Relaxed structures: Hf2Zr2N3

In Hf2Zr2N3, one N atom in 12 (next to 2 Hf and 4 Zr) was replaced by C, O or S. All runs used one cell of 28 atoms, in which the atoms and the lattice relaxed.

Hf2Zr2N3 (P-1), relaxed in r2SCAN+D3(BJ)-ATM:
{"group": "P-1", "cell": {"a": 3.24, "b": 5.523, "c": 5.619, "alpha": 101.59, "beta": 106.72, "gamma": 90.02}, "sites": [["Hf", "2i", 0.1319, 0.3644, 0.2638], ["N", "1a", 0, 0, 0], ["N", "2i", 0.2506, 0.7491, 0.5015], ["Zr", "2i", 0.3761, 0.1297, 0.7516]]}

C substituting for N (next to 2 Hf and 4 Zr) in Hf2Zr2N3 (P-1), 1 in 12, relaxed in r2SCAN:
{"group": "P-1", "cell": {"a": 7.079, "b": 7.285, "c": 8.549, "alpha": 65.86, "beta": 76.7, "gamma": 73.07}, "sites": [["C", "1a", 0, 0, 0], ["Hf", "2i", 0.0321, 0.2337, 0.3322], ["Hf", "2i", 0.2192, 0.5155, 0.4176], ["Hf", "2i", 0.2837, 0.9839, 0.0825], ["Hf", "2i", 0.4691, 0.2668, 0.1668], ["N", "1h", 0.5, 0.5, 0.5], ["N", "2i", 0.0619, 0.4395, 0.6858], ["N", "2i", 0.1884, 0.3116, 0.0636], ["N", "2i", 0.2504, 0.749, 0.7494], ["N", "2i", 0.3126, 0.1894, 0.4357], ["N", "2i", 0.4364, 0.0615, 0.8122], ["Zr", "2i", 0.0944, 0.6579, 0.0318], ["Zr", "2i", 0.1533, 0.094, 0.7188], ["Zr", "2i", 0.3456, 0.4052, 0.7823], ["Zr", "2i", 0.4036, 0.8453, 0.4675]]}

C substituting for N (next to 2 Hf and 4 Zr) in Hf2Zr2N3 (P-1), 1 in 12, relaxed in PBEsol:
{"group": "P-1", "cell": {"a": 7.067, "b": 7.214, "c": 8.497, "alpha": 65.58, "beta": 76.31, "gamma": 73.03}, "sites": [["C", "1a", 0, 0, 0], ["Hf", "2i", 0.0326, 0.2324, 0.3332], ["Hf", "2i", 0.2186, 0.5171, 0.4165], ["Hf", "2i", 0.284, 0.9824, 0.0835], ["Hf", "2i", 0.4687, 0.268, 0.1659], ["N", "1h", 0.5, 0.5, 0.5], ["N", "2i", 0.0612, 0.4401, 0.6852], ["N", "2i", 0.1892, 0.3102, 0.0643], ["N", "2i", 0.2504, 0.7491, 0.7495], ["N", "2i", 0.3119, 0.1901, 0.4348], ["N", "2i", 0.437, 0.0605, 0.8133], ["Zr", "2i", 0.0915, 0.6579, 0.0303], ["Zr", "2i", 0.1568, 0.0931, 0.7195], ["Zr", "2i", 0.342, 0.4061, 0.7806], ["Zr", "2i", 0.4073, 0.8439, 0.4691]]}

C substituting for N (next to 2 Hf and 4 Zr) in Hf2Zr2N3 (P-1), 1 in 12, relaxed in r2SCAN+D3(BJ)-ATM:
{"group": "P-1", "cell": {"a": 7.065, "b": 7.268, "c": 8.529, "alpha": 65.83, "beta": 76.68, "gamma": 73.06}, "sites": [["C", "1a", 0, 0, 0], ["Hf", "2i", 0.0321, 0.2332, 0.3326], ["Hf", "2i", 0.2193, 0.516, 0.4173], ["Hf", "2i", 0.2837, 0.9835, 0.0828], ["Hf", "2i", 0.4691, 0.2673, 0.1665], ["N", "1h", 0.5, 0.5, 0.5], ["N", "2i", 0.0619, 0.4396, 0.6857], ["N", "2i", 0.1883, 0.3115, 0.0637], ["N", "2i", 0.2504, 0.749, 0.7494], ["N", "2i", 0.3127, 0.1895, 0.4356], ["N", "2i", 0.4364, 0.0614, 0.8123], ["Zr", "2i", 0.0945, 0.6577, 0.0319], ["Zr", "2i", 0.1532, 0.094, 0.7186], ["Zr", "2i", 0.3458, 0.4051, 0.7824], ["Zr", "2i", 0.4034, 0.8453, 0.4674]]}

O substituting for N (next to 2 Hf and 4 Zr) in Hf2Zr2N3 (P-1), 1 in 12, relaxed in r2SCAN:
{"group": "P-1", "cell": {"a": 7.053, "b": 7.267, "c": 8.532, "alpha": 65.85, "beta": 76.76, "gamma": 73.15}, "sites": [["Hf", "2i", 0.0302, 0.2328, 0.3329], ["Hf", "2i", 0.2184, 0.5186, 0.416], ["Hf", "2i", 0.284, 0.9822, 0.0848], ["Hf", "2i", 0.4698, 0.2663, 0.1675], ["N", "1h", 0.5, 0.5, 0.5], ["N", "2i", 0.0626, 0.4382, 0.687], ["N", "2i", 0.1861, 0.3093, 0.0641], ["N", "2i", 0.2491, 0.7516, 0.7505], ["N", "2i", 0.3128, 0.1892, 0.4365], ["N", "2i", 0.4379, 0.0613, 0.8141], ["O", "1a", 0, 0, 0], ["Zr", "2i", 0.1017, 0.6463, 0.0348], ["Zr", "2i", 0.1562, 0.0973, 0.7109], ["Zr", "2i", 0.3461, 0.4053, 0.7836], ["Zr", "2i", 0.4033, 0.8441, 0.4671]]}

O substituting for N (next to 2 Hf and 4 Zr) in Hf2Zr2N3 (P-1), 1 in 12, relaxed in PBEsol:
{"group": "P-1", "cell": {"a": 7.052, "b": 7.196, "c": 8.481, "alpha": 65.46, "beta": 76.29, "gamma": 73.06}, "sites": [["Hf", "2i", 0.0305, 0.2313, 0.3344], ["Hf", "2i", 0.2181, 0.52, 0.415], ["Hf", "2i", 0.2841, 0.9811, 0.0858], ["Hf", "2i", 0.4693, 0.268, 0.1661], ["N", "1h", 0.5, 0.5, 0.5], ["N", "2i", 0.0616, 0.4393, 0.6858], ["N", "2i", 0.1874, 0.3092, 0.0652], ["N", "2i", 0.2493, 0.7511, 0.7504], ["N", "2i", 0.3118, 0.1904, 0.4355], ["N", "2i", 0.4393, 0.0602, 0.8149], ["O", "1a", 0, 0, 0], ["Zr", "2i", 0.0964, 0.6485, 0.0327], ["Zr", "2i", 0.1603, 0.0962, 0.7133], ["Zr", "2i", 0.3424, 0.406, 0.7819], ["Zr", "2i", 0.407, 0.8436, 0.4688]]}

O substituting for N (next to 2 Hf and 4 Zr) in Hf2Zr2N3 (P-1), 1 in 12, relaxed in r2SCAN+D3(BJ)-ATM:
{"group": "P-1", "cell": {"a": 7.04, "b": 7.25, "c": 8.513, "alpha": 65.83, "beta": 76.74, "gamma": 73.14}, "sites": [["Hf", "2i", 0.0303, 0.2324, 0.3332], ["Hf", "2i", 0.2184, 0.5189, 0.4157], ["Hf", "2i", 0.284, 0.9818, 0.0851], ["Hf", "2i", 0.4697, 0.2667, 0.1672], ["N", "1h", 0.5, 0.5, 0.5], ["N", "2i", 0.0628, 0.4382, 0.687], ["N", "2i", 0.186, 0.3094, 0.064], ["N", "2i", 0.2491, 0.7516, 0.7505], ["N", "2i", 0.3129, 0.1892, 0.4366], ["N", "2i", 0.4378, 0.0613, 0.814], ["O", "1a", 0, 0, 0], ["Zr", "2i", 0.102, 0.6465, 0.0349], ["Zr", "2i", 0.1558, 0.0973, 0.711], ["Zr", "2i", 0.3463, 0.4053, 0.7837], ["Zr", "2i", 0.4031, 0.8441, 0.4671]]}

S substituting for N (next to 2 Hf and 4 Zr) in Hf2Zr2N3 (P-1), 1 in 12, relaxed in r2SCAN:
{"group": "P-1", "cell": {"a": 7.17, "b": 7.353, "c": 8.614, "alpha": 65.56, "beta": 76.53, "gamma": 72.7}, "sites": [["Hf", "2i", 0.0302, 0.2325, 0.3337], ["Hf", "2i", 0.2187, 0.52, 0.4149], ["Hf", "2i", 0.2977, 0.9854, 0.088], ["Hf", "2i", 0.4711, 0.2679, 0.1679], ["N", "1h", 0.5, 0.5, 0.5], ["N", "2i", 0.062, 0.4408, 0.6841], ["N", "2i", 0.1908, 0.3067, 0.0653], ["N", "2i", 0.249, 0.7501, 0.7499], ["N", "2i", 0.3159, 0.1931, 0.4299], ["N", "2i", 0.4343, 0.0612, 0.81], ["S", "1a", 0, 0, 0], ["Zr", "2i", 0.0993, 0.6356, 0.0334], ["Zr", "2i", 0.1664, 0.1004, 0.6998], ["Zr", "2i", 0.3447, 0.406, 0.7802], ["Zr", "2i", 0.4036, 0.8421, 0.469]]}

S substituting for N (next to 2 Hf and 4 Zr) in Hf2Zr2N3 (P-1), 1 in 12, relaxed in PBEsol:
{"group": "P-1", "cell": {"a": 7.152, "b": 7.287, "c": 8.56, "alpha": 65.28, "beta": 76.21, "gamma": 72.68}, "sites": [["Hf", "2i", 0.0311, 0.2315, 0.3341], ["Hf", "2i", 0.2183, 0.5206, 0.4142], ["Hf", "2i", 0.2972, 0.9842, 0.0882], ["Hf", "2i", 0.4712, 0.2683, 0.1667], ["N", "1h", 0.5, 0.5, 0.5], ["N", "2i", 0.0615, 0.4419, 0.6833], ["N", "2i", 0.1919, 0.3059, 0.0657], ["N", "2i", 0.2492, 0.7498, 0.7496], ["N", "2i", 0.3151, 0.1935, 0.429], ["N", "2i", 0.4352, 0.0611, 0.8109], ["S", "1a", 0, 0, 0], ["Zr", "2i", 0.0963, 0.6368, 0.0321], ["Zr", "2i", 0.1691, 0.0999, 0.7013], ["Zr", "2i", 0.3414, 0.4066, 0.779], ["Zr", "2i", 0.407, 0.8417, 0.4705]]}

S substituting for N (next to 2 Hf and 4 Zr) in Hf2Zr2N3 (P-1), 1 in 12, relaxed in r2SCAN+D3(BJ)-ATM:
{"group": "P-1", "cell": {"a": 7.156, "b": 7.335, "c": 8.594, "alpha": 65.54, "beta": 76.52, "gamma": 72.7}, "sites": [["Hf", "2i", 0.0303, 0.2321, 0.334], ["Hf", "2i", 0.2186, 0.5204, 0.4146], ["Hf", "2i", 0.2977, 0.9849, 0.0882], ["Hf", "2i", 0.4711, 0.2684, 0.1675], ["N", "1h", 0.5, 0.5, 0.5], ["N", "2i", 0.0621, 0.4408, 0.6841], ["N", "2i", 0.1906, 0.3067, 0.0653], ["N", "2i", 0.249, 0.75, 0.7499], ["N", "2i", 0.316, 0.1931, 0.4299], ["N", "2i", 0.4341, 0.0612, 0.8099], ["S", "1a", 0, 0, 0], ["Zr", "2i", 0.0996, 0.6358, 0.0334], ["Zr", "2i", 0.166, 0.1003, 0.6998], ["Zr", "2i", 0.3448, 0.406, 0.7802], ["Zr", "2i", 0.4034, 0.8422, 0.4689]]}
